Crystal record: Ni2Ge3 (C2/c)

This crystal was modelled from Co2Ge3 (C2/c) by replacing Co by Ni.

VASP relaxed the cell in r2SCAN, with PBE PAW potentials (Ni, Ge_d), a 500 eV cutoff, Gaussian smearing of 0.1 eV. A copy was also relaxed with PBEsol (GPAW) and the machine-learned potential PET-OMat-S.

Computing times, on virtual CPUs of a shared Intel Xeon server
Method | k-points | One run
r2SCAN (VASP) | 7×7×5 | not given
r2SCAN (GPAW) | 7×7×5 | 5.8 min on 8 CPUs
PBEsol (GPAW) | 7×7×5 | 1.9 min on 8 CPUs
mBEEF (VASP) | 7×7×5 | not given
LAK (VASP) | 7×7×5 | not given
PET-OMat-S | n/a | under 1 s on 1 CPU
One run is the wall time to compute the 10-atom cell from scratch, at fixed geometry with those k-points, plus any analysis of its bands, orbitals and charges, which differs between methods.

The cell's proportions changed by 23% as it relaxed. The properties listed below are for a state with no moment on Ni. The density of states is a broadened average over interpolated bands, and can be 20% or more from the value at the Fermi level itself.

{"space_group": "C2/c (No. 15)", "abc_angstrom": [10.419, 5.677, 6.171], "angles": [90, 123.28, 90], "sites": [["Ni", "8f", 0.0715, 0.2171, 0.4969], ["Ge", "4e", 0, 0.5824, 0.25], ["Ge", "8f", 0.1912, 0.1043, 0.2675]]}

Method | Formation energy (eV/atom) | Volume per atom (Å³) | Bulk modulus (GPa) | Density of states at E_F (states/eV per atom)
r2SCAN | −0.099 | 15.26 | n/a | 0.35
PBEsol | −0.217 | 15.03 | n/a | 0.36
PET-OMat-S | −0.142 | 15.79 | 103 | n/a

It has no band gap in r2SCAN.

At 0 K, PET-OMat-S finds no imaginary vibration in a supercell of 80 atoms.